ZnPtO3 (R3c)

This crystal was built from MgPtO3 (R3c) by replacing Mg by Zn.

How was it computed?
Structure relaxed by HSE06 in our DFT code. Relaxed separately: r2SCAN (our DFT code), the machine-learned potential MACE-MPA-0 and r2SCAN+D3(BJ) (our DFT code).

Computing times, on virtual CPUs of a shared AMD EPYC server
Method | k-points | One run
HSE06 (our DFT code) | 6×6×6 | 78 s on 2 CPUs
r2SCAN (our DFT code) | 6×6×6 | 39 s on 1 CPU
r2SCAN+D3(BJ) (our DFT code) | 6×6×6 | 25 s on 1 CPU
TASK (GPAW) | 6×6×6 | not given
B3PW91 (VASP) | 3×3×3 | not given
MACE-MPA-0 | n/a | under 1 s on 1 CPU
One run is the wall time to compute the 10-atom cell from scratch, at fixed geometry with those k-points, plus any analysis of its bands, orbitals and charges, which differs between methods. Semilocal runs correct the energies, forces and stresses of B3PW91 (VASP) for a coarse k-mesh, and a single run's time leaves them out.

Spin-orbit coupling is left out of the properties listed below, though the crystal holds Pt.

Where are the atoms?
Trigonal, R3c (No. 161, hexagonal axes), with a = 5.192 Å, c = 13.460 Å
O 18b (0.0409, 0.3582, 0.2762)
Zn 6a (0, 0, 0.4879)
Pt 6a (0, 0, 0.2038)

Zn has 6 O at 1.98 to 2.26 Å; Pt has 6 O at 2.01 Å.

What does the calculation predict?
Property | Method and value
Band gap (eV) | HSE06 gives 2.46, r2SCAN gives 1.25, r2SCAN+D3(BJ) gives 1.28
Formation energy (eV/atom) | HSE06 gives −0.856, r2SCAN gives −0.987, MACE-MPA-0 gives −0.946, r2SCAN+D3(BJ) gives −0.998
Volume per atom (Å³) | HSE06 gives 10.47, r2SCAN gives 10.58, MACE-MPA-0 gives 11.01, r2SCAN+D3(BJ) gives 10.48
Bulk modulus (GPa) | MACE-MPA-0 gives 189
Harmonic-mean electron mass (m_e) | r2SCAN gives 1.038, r2SCAN+D3(BJ) gives 1.045
Harmonic-mean hole mass (m_e) | r2SCAN gives 1.89, r2SCAN+D3(BJ) gives 1.89
Shear modulus (GPa) | MACE-MPA-0 gives 62

In HSE06 the gap is direct. PBEsol in our DFT code disagrees on the shear modulus, giving 80 GPa.

What is known of its stability?
At 0 K, HSE06 finds no imaginary vibration at the zone centre.